Relaxed structures: CuInS2

In CuInS2, one In atom in 8 was replaced by Fe, Co or Ni. All runs used one cell of 32 atoms, in which the atoms and the lattice relaxed.

CuInS2 (P-4m2), relaxed in CAM-B3LYP:
{"group": "P-4m2", "cell": {"a": 3.962, "c": 5.56}, "sites": [["Cu", "1a", 0, 0, 0], ["In", "1c", 0.5, 0.5, 0.5], ["S", "2g", 0, 0.5, 0.7669]]}

Fe substituting for In in CuInS2 (P-4m2), 1 in 8, spin-polarized, relaxed in r2SCAN:
{"group": "I-42m", "cell": {"a": 11.048, "c": 10.919}, "sites": [["Cu", "16j", 0.0021, 0.2465, 0.2534], ["Fe", "2b", 0, 0, 0.5], ["In", "2a", 0, 0, 0], ["In", "4c", 0, 0.5, 0], ["In", "8i", 0.2466, 0.2466, 0.4989], ["S", "8i", 0.1163, 0.1163, 0.3696], ["S", "8i", 0.1261, 0.1261, 0.8616], ["S", "16j", 0.1249, 0.3741, 0.1402]]}

Fe substituting for In in CuInS2 (P-4m2), 1 in 8, spin-polarized, relaxed in PBEsol:
{"group": "I-42m", "cell": {"a": 10.951, "c": 10.827}, "sites": [["Cu", "16j", 0.0024, 0.2462, 0.254], ["Fe", "2b", 0, 0, 0.5], ["In", "2a", 0, 0, 0], ["In", "4c", 0, 0.5, 0], ["In", "8i", 0.2458, 0.2458, 0.4977], ["S", "8i", 0.1143, 0.1143, 0.3694], ["S", "8i", 0.126, 0.126, 0.8591], ["S", "16j", 0.1251, 0.3738, 0.1425]]}

Fe substituting for In in CuInS2 (P-4m2), 1 in 8, spin-polarized, relaxed in r2SCAN+rVV10:
{"group": "I-42m", "cell": {"a": 11.005, "c": 10.865}, "sites": [["Cu", "16j", 0.0022, 0.2465, 0.2533], ["Fe", "2b", 0, 0, 0.5], ["In", "2a", 0, 0, 0], ["In", "4c", 0, 0.5, 0], ["In", "8i", 0.2465, 0.2465, 0.4988], ["S", "8i", 0.1161, 0.1161, 0.3692], ["S", "8i", 0.1262, 0.1262, 0.8612], ["S", "16j", 0.125, 0.3741, 0.1406]]}

Fe substituting for In in CuInS2 (P-4m2), 1 in 8, spin-polarized, relaxed in HSE06:
{"group": "I-42m", "cell": {"a": 11.1, "c": 10.997}, "sites": [["Cu", "16j", 0.0013, 0.2469, 0.2527], ["Fe", "2b", 0, 0, 0.5], ["In", "2a", 0, 0, 0], ["In", "4c", 0, 0.5, 0], ["In", "8i", 0.2473, 0.2473, 0.4999], ["S", "8i", 0.1171, 0.1171, 0.3723], ["S", "8i", 0.1262, 0.1262, 0.8647], ["S", "16j", 0.1248, 0.3743, 0.1371]]}

Fe substituting for In in CuInS2 (P-4m2), 1 in 8, spin-polarized, relaxed in CAM-B3LYP:
{"group": "I-42m", "cell": {"a": 11.137, "c": 11.075}, "sites": [["Cu", "16j", 0.0008, 0.2472, 0.2523], ["Fe", "2b", 0, 0, 0.5], ["In", "2a", 0, 0, 0], ["In", "4c", 0, 0.5, 0], ["In", "8i", 0.2475, 0.2475, 0.5001], ["S", "8i", 0.1174, 0.1174, 0.3744], ["S", "8i", 0.1261, 0.1261, 0.867], ["S", "16j", 0.1247, 0.3744, 0.1348]]}

Co substituting for In in CuInS2 (P-4m2), 1 in 8, spin-polarized, relaxed in r2SCAN:
{"group": "I-42m", "cell": {"a": 11.023, "c": 10.922}, "sites": [["Co", "2b", 0, 0, 0.5], ["Cu", "16j", 0.0025, 0.246, 0.254], ["In", "2a", 0, 0, 0], ["In", "4c", 0, 0.5, 0], ["In", "8i", 0.2449, 0.2449, 0.4976], ["S", "8i", 0.1152, 0.1152, 0.3699], ["S", "8i", 0.1264, 0.1264, 0.8617], ["S", "16j", 0.125, 0.3738, 0.1404]]}

Co substituting for In in CuInS2 (P-4m2), 1 in 8, spin-polarized, relaxed in PBEsol:
{"group": "I-42m", "cell": {"a": 10.926, "c": 10.813}, "sites": [["Co", "2b", 0, 0, 0.5], ["Cu", "16j", 0.0035, 0.2452, 0.2546], ["In", "2a", 0, 0, 0], ["In", "4c", 0, 0.5, 0], ["In", "8i", 0.2446, 0.2446, 0.4971], ["S", "8i", 0.1121, 0.1121, 0.3712], ["S", "8i", 0.1263, 0.1263, 0.8593], ["S", "16j", 0.1254, 0.3737, 0.1429]]}

Co substituting for In in CuInS2 (P-4m2), 1 in 8, spin-polarized, relaxed in r2SCAN+rVV10:
{"group": "I-42m", "cell": {"a": 10.978, "c": 10.868}, "sites": [["Co", "2b", 0, 0, 0.5], ["Cu", "16j", 0.0026, 0.246, 0.2539], ["In", "2a", 0, 0, 0], ["In", "4c", 0, 0.5, 0], ["In", "8i", 0.2448, 0.2448, 0.4975], ["S", "8i", 0.1148, 0.1148, 0.3697], ["S", "8i", 0.1264, 0.1264, 0.8613], ["S", "16j", 0.125, 0.3738, 0.1409]]}

Ni substituting for In in CuInS2 (P-4m2), 1 in 8, spin-polarized, relaxed in r2SCAN:
{"group": "I-42m", "cell": {"a": 11.025, "c": 10.887}, "sites": [["Cu", "16j", 0.0037, 0.2451, 0.2543], ["In", "2a", 0, 0, 0], ["In", "4c", 0, 0.5, 0], ["In", "8i", 0.2445, 0.2445, 0.4977], ["Ni", "2b", 0, 0, 0.5], ["S", "8i", 0.1136, 0.1136, 0.3707], ["S", "8i", 0.1266, 0.1266, 0.8619], ["S", "16j", 0.1252, 0.3739, 0.1407]]}

Ni substituting for In in CuInS2 (P-4m2), 1 in 8, spin-polarized, relaxed in PBEsol (doubtful):
{"group": "I-42m", "cell": {"a": 10.928, "c": 10.801}, "sites": [["Cu", "16j", 0.004, 0.2449, 0.2548], ["In", "2a", 0, 0, 0], ["In", "4c", 0, 0.5, 0], ["In", "8i", 0.244, 0.244, 0.4968], ["Ni", "2b", 0, 0, 0.5], ["S", "8i", 0.1116, 0.1116, 0.3708], ["S", "8i", 0.1265, 0.1265, 0.8593], ["S", "16j", 0.1255, 0.3737, 0.143]]}

Ni substituting for In in CuInS2 (P-4m2), 1 in 8, spin-polarized, relaxed in r2SCAN+rVV10:
{"group": "I-42m", "cell": {"a": 10.978, "c": 10.839}, "sites": [["Cu", "16j", 0.0037, 0.2452, 0.254], ["In", "2a", 0, 0, 0], ["In", "4c", 0, 0.5, 0], ["In", "8i", 0.2441, 0.2441, 0.4975], ["Ni", "2b", 0, 0, 0.5], ["S", "8i", 0.1131, 0.1131, 0.3702], ["S", "8i", 0.1268, 0.1268, 0.8617], ["S", "16j", 0.1253, 0.374, 0.1411]]}
